Computed properties of ZrNi3GeSi3 (Pm)

This crystal was derived from TiNi3GeSi3 (Pm; itself made from NiSi by substitution) by replacing Ti by Zr.

Method
Structure relaxed by PBEsol in the program VASP. Relaxed separately: the machine-learned potential MACE-MPA-0.

Computing times, on virtual CPUs of a shared server
Method | k-points | One run
PBEsol (VASP) | 6×12×5 | 2.3 min on 2 CPUs
r2SCAN (VASP) | 6×12×5 | 2.8 min on 6 CPUs
MACE-MPA-0 | n/a | under 1 s on 1 CPU
One run is the wall time to compute the 8-atom cell from scratch, at fixed geometry with those k-points, plus any analysis of its bands, orbitals and charges, which differs between methods.

An atom moved by 1.3 Å as the cell relaxed, so its bonds may not be those that it was built with. The cell's proportions changed by 47% as it relaxed. The density of states is a broadened average over interpolated bands, and can be 20% or more from the value at the Fermi level itself. The properties listed below are for a state with no moment on Ni.

Structure
data_ZrNi3GeSi3
_symmetry_space_group_name_H-M 'Pm'
_symmetry_Int_Tables_number 6
_cell_length_a 5.003
_cell_length_b 3.497
_cell_length_c 6.554
_cell_angle_alpha 90
_cell_angle_beta 104.19
_cell_angle_gamma 90
loop_
_atom_site_label
_atom_site_fract_x
_atom_site_fract_y
_atom_site_fract_z
Si1 0.7999 0.5 0.4351
Si2 0.2089 0 0.6168
Si3 0.7296 0 0.7063
Zr1 0.8948 0 0.1416
Ni1 0.4682 0 0.3711
Ni2 0.5235 0.5 0.8194
Ni3 0.0248 0.5 0.7882
Ge1 0.3502 0.5 0.1214

Properties
Formation energy (eV/atom): PBEsol gives −0.503, MACE-MPA-0 gives −0.426
Volume per atom (Å³): PBEsol gives 13.90, MACE-MPA-0 gives 14.27
Bulk modulus (GPa): MACE-MPA-0 gives 139
Density of states at E_F (states/eV per atom): PBEsol gives 0.38

It has no band gap in PBEsol.

Stability
At 0 K, MACE-MPA-0 finds no imaginary vibration in a supercell of 64 atoms.